Relaxed structures: Ti4Cu2O

In Ti4Cu2O, one Cu atom in 8 was replaced by Fe or Zn. All runs used one cell of 28 atoms, in which the atoms and the lattice relaxed.

Ti4Cu2O (Fd-3m), spin-polarized, relaxed in r2SCAN+rVV10:
{"group": "Fd-3m", "origin": 2, "cell": {"a": 11.358}, "sites": [["Cu", "32e", 0.0411, 0.0411, 0.2089], ["O", "16d", 0, 0, 0.5], ["Ti", "16c", 0, 0, 0], ["Ti", "48f", 0.0583, 0.375, 0.875]]}

Zn substituting for Cu in Ti4Cu2O (Fd-3m), 1 in 8, spin-polarized, relaxed in r2SCAN:
{"group": "R3m", "cell": {"a": 8.056, "c": 19.811}, "sites": [["Cu", "3a", 0, 0, 0.5851], ["Cu", "9b", 0.11, 0.555, 0.1385], ["Cu", "9b", 0.2219, 0.4439, 0.9443], ["O", "3a", 0, 0, 0.875], ["O", "9b", 0.1673, 0.3347, 0.7083], ["Ti", "3a", 0, 0, 0.375], ["Ti", "9b", 0.0877, 0.5438, 0.4778], ["Ti", "9b", 0.0903, 0.5451, 0.7269], ["Ti", "9b", 0.1692, 0.3385, 0.2097], ["Ti", "9b", 0.2109, 0.4218, 0.3559], ["Ti", "9b", 0.2117, 0.4233, 0.6056], ["Zn", "3a", 0, 0, 0.1639]]}

Zn substituting for Cu in Ti4Cu2O (Fd-3m), 1 in 8, spin-polarized, relaxed in PBEsol:
{"group": "R3m", "cell": {"a": 7.993, "c": 19.678}, "sites": [["Cu", "3a", 0, 0, 0.5842], ["Cu", "9b", 0.1103, 0.2207, 0.4722], ["Cu", "9b", 0.2208, 0.1104, 0.2775], ["O", "3a", 0, 0, 0.875], ["O", "9b", 0.1669, 0.3339, 0.7082], ["Ti", "3a", 0, 0, 0.3749], ["Ti", "9b", 0.0908, 0.5454, 0.7258], ["Ti", "9b", 0.0916, 0.5458, 0.4769], ["Ti", "9b", 0.1689, 0.3378, 0.2101], ["Ti", "9b", 0.2131, 0.4262, 0.6064], ["Ti", "9b", 0.2133, 0.4266, 0.3571], ["Zn", "3a", 0, 0, 0.1633]]}

Zn substituting for Cu in Ti4Cu2O (Fd-3m), 1 in 8, spin-polarized, relaxed in r2SCAN+rVV10:
{"group": "R3m", "cell": {"a": 8.033, "c": 19.752}, "sites": [["Cu", "3a", 0, 0, 0.585], ["Cu", "9b", 0.1101, 0.5551, 0.1385], ["Cu", "9b", 0.222, 0.4439, 0.9443], ["O", "3a", 0, 0, 0.875], ["O", "9b", 0.1673, 0.3346, 0.7083], ["Ti", "3a", 0, 0, 0.375], ["Ti", "9b", 0.0877, 0.5439, 0.4778], ["Ti", "9b", 0.0901, 0.545, 0.727], ["Ti", "9b", 0.1692, 0.3384, 0.2097], ["Ti", "9b", 0.211, 0.4219, 0.3559], ["Ti", "9b", 0.2116, 0.4232, 0.6056], ["Zn", "3a", 0, 0, 0.164]]}
